Relaxed structures: MoSe2

In strained MoSe2, one Mo atom in 8 was replaced by Fe or Ta. All runs used one cell of 24 atoms, in which the atoms and the lattice normal to the strained plane relaxed.

MoSe2 (P63/mmc), under -2% of biaxial strain in the (0001) plane, relaxed in PBE+D3(BJ) (GPAW):
{"group": "P6_3/mmc", "cell": {"a": 3.213, "c": 12.821}, "sites": [["Mo", "2d", "1/3", "2/3", 0.75], ["Se", "4f", "1/3", "2/3", 0.1176]]}

Fe substituting for Mo in MoSe2 (P63/mmc), under -2% of biaxial strain in the (0001) plane, 1 in 8, spin-polarized, relaxed in PBE+D3(BJ) (GPAW):
{"group": "P-6m2", "cell": {"a": 6.425, "c": 12.775}, "sites": [["Fe", "1b", 0, 0, 0.5], ["Mo", "1c", "1/3", "2/3", 0], ["Mo", "3j", 0.3335, 0.1668, 0], ["Mo", "3k", 0.0041, 0.5021, 0.5], ["Se", "2g", 0, 0, 0.1326], ["Se", "2h", "1/3", "2/3", 0.3658], ["Se", "6n", 0.3245, 0.1623, 0.3709], ["Se", "6n", 0.5001, 0.0003, 0.133]]}

Ta substituting for Mo in MoSe2 (P63/mmc), under -2% of biaxial strain in the (0001) plane, 1 in 8, relaxed in PBE+D3(BJ) (GPAW):
{"group": "P-6m2", "cell": {"a": 6.425, "c": 12.788}, "sites": [["Mo", "1c", "1/3", "2/3", 0], ["Mo", "3j", 0.3333, 0.1667, 0], ["Mo", "3k", 0.0001, 0.5001, 0.5], ["Se", "2g", 0, 0, 0.1328], ["Se", "2h", "1/3", "2/3", 0.3674], ["Se", "6n", 0, 0.5, 0.1327], ["Se", "6n", 0.3371, 0.1685, 0.3655], ["Ta", "1b", 0, 0, 0.5]]}
